Crystal record: AgInCu (Imm2)

AgInCu was modelled from AgInSn (Imm2; itself made from In by substitution) by replacing Sn by Cu.

PBEsol: plane-wave DFT (VASP), gave the structure

Computing times, on virtual CPUs of a shared server
Method | k-points | One run
PBEsol (VASP) | 13×13×13 | 3.3 min on 1 CPU
One run is the wall time to compute the 3-atom cell from scratch, at fixed geometry with those k-points, plus any analysis of its bands, orbitals and charges, which differs between methods.

The cell's proportions changed by 37% as it relaxed. A machine-learned potential finds that this structure, once disturbed, distorts and gains at least 7 meV per atom. The relaxed crystal lies within 0.1 Å of the higher symmetry I4mm. In a test of crystals so near a higher symmetry, about one in twenty had stopped over 1 meV per atom short of its minimum. Relaxed with PBEsol (GPAW) in place of PBEsol (VASP), this cell has proportions that differ by 2%, so its geometry is uncertain. The plasma energy is the unscreened one, from the bands' slopes on the Fermi surface, which was sampled on a fine grid of its own, and not on the k-mesh. It is not the plasmon's energy, which is shifted by transitions between bands. Among metals that have been measured, Drude fits to optical data mostly come within 10% of such values for simple and noble metals. They are up to about 40% lower for transition metals and their compounds, and lower still for strongly correlated ones. The mean over directions is a root mean square. The product ρλ of resistivity and mean free path follows from the Fermi surface alone, which was sampled on a fine grid of its own, and not on the k-mesh. It assumes one mean free path λ for all electrons, and gives neither ρ nor λ by itself. The smaller it is, the less resistivity a thin film's or wire's surfaces add. As a guide to real films it is rough: among metals that have been measured, fits to resistivity against thickness match it for some, and are larger for most, at times tenfold. The mean over directions is a harmonic one.

Formation energy (eV/atom): PBEsol gives 0.029
Volume per atom (Å³): PBEsol gives 16.46
Drude plasma energy (mean over directions), in eV: PBEsol gives 8.04
Resistivity times mean free path, ρλ (mean over directions), in 10⁻¹⁶ Ω m²: PBEsol gives 9.98

It has no band gap in PBEsol. The machine-learned potential MACE-MPA-0 has no result, as it relaxes the parent to another structure.

In PBEsol it is unstable against its elements.

The crystal is orthorhombic, Imm2 (No. 44), with a = 3.250 Å, b = 3.296 Å, c = 9.221 Å. Its sites are Ag 2a (0, 0, 0.320); In 2a (0, 0, 0.008); Cu 2a (0, 0, 0.672).